Relaxed structures: Cu2InScO4

Biaxial strain was applied to Cu2InScO4 in the (11-20) plane. Positive strain is tensile. The atoms and the rest of the lattice relaxed, so that the only stress is the imposed one.

Cu2InScO4 (P-3m1), -0.75% biaxial strain in the (11-20) plane, relaxed in PBE (VASP):
{"group": "C2/m", "cell": {"a": 5.676, "b": 3.325, "c": 11.498, "beta": 90.0}, "sites": [["Cu", "4i", 0.1664, 0.5, 0.245], ["In", "2c", 0, 0, 0.5], ["O", "4i", 0.1657, 0.5, 0.4056], ["O", "4i", 0.1661, 0.5, 0.0859], ["Sc", "2a", 0, 0, 0]]}

Cu2InScO4 (P-3m1), +0.75% biaxial strain in the (11-20) plane, relaxed in PBE (VASP):
{"group": "C2/m", "cell": {"a": 5.762, "b": 3.28, "c": 11.672, "beta": 90.0}, "sites": [["Cu", "4i", 0.1669, 0.5, 0.2449], ["In", "2c", 0, 0, 0.5], ["O", "4i", 0.1671, 0.5, 0.0865], ["O", "4i", 0.1675, 0.5, 0.4049], ["Sc", "2a", 0, 0, 0]]}

Cu2InScO4 (P-3m1), +1.5% biaxial strain in the (11-20) plane, relaxed in PBE (VASP):
{"group": "C2/m", "cell": {"a": 5.805, "b": 3.26, "c": 11.758, "beta": 90.0}, "sites": [["Cu", "4i", 0.167, 0.5, 0.2449], ["In", "2c", 0, 0, 0.5], ["O", "4i", 0.1674, 0.5, 0.0868], ["O", "4i", 0.1682, 0.5, 0.4047], ["Sc", "2a", 0, 0, 0]]}

Cu2InScO4 (P-3m1), +1.5% biaxial strain in the (11-20) plane, other dimensions held, relaxed in PBE (VASP):
{"group": "C2/m", "cell": {"a": 5.805, "b": 3.302, "c": 11.758, "beta": 90.0}, "sites": [["Cu", "4i", 0.1668, 0.5, 0.2449], ["In", "2c", 0, 0, 0.5], ["O", "4i", 0.167, 0.5, 0.0865], ["O", "4i", 0.1674, 0.5, 0.405], ["Sc", "2a", 0, 0, 0]]}
